Orthorhombic NaCuIn2Se4 from first principles

NaCuIn2Se4 was built from AgCuIn2Se4 (I-42m) by replacing Ag by Na, then rearranging the Na and In atoms into a pattern of space group Ama2.

VASP relaxed the cell in r2SCAN, with PBE PAW potentials (Na_pv, Cu, Se, In_d), a 500 eV cutoff, Gaussian smearing of 0.02 eV. That geometry also served for the hybrid HSE06 (VASP). A copy was also relaxed with PBEsol (GPAW).

Computing times, on virtual CPUs of a shared Intel Xeon server
Method | k-points | One run
r2SCAN (VASP) | 4×4×3 | not given
PBEsol (GPAW) | 4×4×3 | 4.6 min on 2 CPUs
SCAN (VASP) | 4×4×3 | not given
TASK (VASP) | 4×4×3 | not given
Hartree-Fock (VASP) | 2×2×2 | not given
HSE06 (VASP) | 2×2×2 | not given
One run is the wall time to compute the 16-atom cell from scratch, at fixed geometry with those k-points, plus any analysis of its bands, orbitals and charges, which differs between methods.

An atom moved by 1.1 Å as the cell relaxed, so its bonds may not be those that it was built with. The cell's proportions changed by 30% as it relaxed. Optical values are for the mean permittivity over polarisations, from direct transitions, broadened by 0.1 eV or more, and lack excitons, local fields and phonons. They have a k-mesh of their own (6×6×4), which can leave them a few per cent off. In tests on transparent crystals, the index at 589 nm was typically 11% too high in PBEsol and 6% too high in r2SCAN.

The crystal is orthorhombic (Ama2). Its primitive cell in POSCAR format:
NaCuIn2Se4
1.0
-3.4641 3.4641 5.4551
3.4641 -3.4641 5.4551
5.8282 5.8282 0
Cu Se In Na
2 8 4 2
Direct
0.4275 0.6295 0
0.1295 0.9275 0.5
0.1173 0.585 0
0.6334 0.2065 0.5
0.1661 0.0963 0.2572
0.5963 0.6661 0.7572
0.7065 0.1334 0
0.085 0.6173 0.5
0.5963 0.6661 0.2428
0.1661 0.0963 0.7428
0.0492 0.9256 0
0.4256 0.5492 0.5
0.5181 0.0181 0.75
0.5181 0.0181 0.25
0.9326 0.4326 0.25
0.9326 0.4326 0.75

Band gap (eV): r2SCAN gives 0.00, HSE06 gives 0.37, PBEsol gives 0.00
Formation energy (eV/atom): r2SCAN gives −0.696, PBEsol gives −0.504
Volume per atom (Å³): r2SCAN gives 27.53, PBEsol gives 26.96
Reflectance at 589 nm (%): r2SCAN gives 22.2, PBEsol gives 25.5

It has no band gap in r2SCAN.

At 0 K, PBEsol finds almost no stiffness against one strain. In r2SCAN another ordering, of space group C2, lies 54 meV/atom lower.